Au2Ni3Sn2 (C2/m)

The starting structure is that of Ni3Sn4 (C2/m), with half of the Sn replaced by Au in one ordered arrangement.

Method
Quantum ESPRESSO relaxed the cell in PBE, with GBRV 1.5 ultrasoft PBE pseudopotentials, cutoffs of 60 Ry for the orbitals and 480 Ry for the density, and Gaussian smearing of 0.1 eV. A copy was also relaxed with the machine-learned potential PET-OMat-S.

Computing times, on virtual CPUs of a shared server
Method | k-points | One run
PBE (Quantum ESPRESSO) | 9×9×7 | 3.9 min on 16 CPUs
PET-OMat-S | n/a | under 1 s on 1 CPU
One run is the wall time to compute the 7-atom cell from scratch, at fixed geometry with those k-points, plus any analysis of its bands, orbitals and charges, which differs between methods.

The density of states is a broadened average over interpolated bands, and can be 20% or more from the value at the Fermi level itself. The properties listed below are for a state with no moment on Ni. The k-mesh alone can make changes of about 3% in the density of states, so its trend here is hardly resolved.

Properties
Method | Formation energy (eV/atom) | Volume per atom (Å³) | Bulk modulus (GPa) | Density of states at E_F (states/eV per atom)
PBE | −0.013 | 17.48 | n/a | 0.67
PET-OMat-S | −0.041 | 17.36 | 102 | n/a

It has no band gap in PBE.

Stability
At 0 K, PET-OMat-S finds no imaginary vibration in a supercell of 56 atoms.

Structure
The crystal is monoclinic (C2/m). Its primitive cell in extended XYZ format, in Å:
7
Lattice="-1.8721 -2.0257 -5.7191 -1.8721 2.0257 -5.7191 5.2823 0 0.0053" pbc="T T T"
Ni 0 0 0
Ni 0.565 0 -9.025
Ni 0.973 0 -2.408
Sn -0.474 0 -6.584
Sn 2.013 0 -4.849
Au -2.105 0 -9.394
Au 3.643 0 -2.039